Relaxed structures: Mg2AgGaSeS3

In Mg2AgGaSeS3, every S atom was replaced by O or Te. Each began in the structure of Mg2AgGaSeS3, and the atoms and the lattice relaxed within its symmetry.

Mg2AgGaSeS3 (Cm), relaxed in r2SCAN (VASP):
{"group": "Cm", "cell": {"a": 8.205, "b": 8.201, "c": 6.78, "beta": 126.7}, "sites": [["Ag", "2a", 0.0038, 0, 0.9847], ["Ga", "2a", 0.4928, 0, 0.9978], ["Mg", "4b", 0.0036, 0.2576, 0.509], ["S", "2a", 0.3927, 0, 0.2482], ["S", "4b", 0.3734, 0.2272, 0.7524], ["Se", "2a", 0.3565, 0.5, 0.2467]]}

Mg2AgGaSeO3 (Cm), relaxed in PBEsol (VASP):
{"group": "Cm", "cell": {"a": 7.268, "b": 7.878, "c": 5.242, "beta": 128.29}, "sites": [["Ag", "2a", 0.01, 0, 0.9227], ["Ga", "2a", 0.444, 0, 0.9589], ["Mg", "4b", 0.0329, 0.2901, 0.5568], ["O", "2a", 0.42, 0, 0.2909], ["O", "4b", 0.35, 0.2029, 0.728], ["Se", "2a", 0.3603, 0.5, 0.2578]]}

Mg2AgGaSeO3 (Cm), relaxed in HSE06 (VASP):
{"group": "Cm", "cell": {"a": 7.278, "b": 7.797, "c": 5.332, "beta": 127.6}, "sites": [["Ag", "2a", 0.015, 0, 0.9359], ["Ga", "2a", 0.4457, 0, 0.9609], ["Mg", "4b", 0.0302, 0.2891, 0.5522], ["O", "2a", 0.4245, 0, 0.2901], ["O", "4b", 0.349, 0.2011, 0.7267], ["Se", "2a", 0.3565, 0.5, 0.2553]]}

Mg2AgGaTe3Se (Cm), relaxed in PBEsol (VASP):
{"group": "Cm", "cell": {"a": 8.83, "b": 8.89, "c": 7.483, "beta": 125.57}, "sites": [["Ag", "2a", 0.0131, 0, 0.0138], ["Ga", "2a", 0.4927, 0, 0.0046], ["Mg", "4b", 0.4958, 0.2341, 0.4867], ["Se", "2a", 0.3816, 0, 0.2378], ["Te", "2a", 0.3593, 0.5, 0.2478], ["Te", "4b", 0.3809, 0.2426, 0.7613]]}

Mg2AgGaTe3Se (Cm), relaxed in HSE06 (VASP):
{"group": "Cm", "cell": {"a": 8.944, "b": 8.967, "c": 7.512, "beta": 125.82}, "sites": [["Ag", "2a", 0.0134, 0, 0.0113], ["Ga", "2a", 0.4936, 0, 0.0065], ["Mg", "4b", 0.4956, 0.2353, 0.4874], ["Se", "2a", 0.3883, 0, 0.2429], ["Te", "2a", 0.3568, 0.5, 0.2485], ["Te", "4b", 0.3783, 0.2387, 0.758]]}
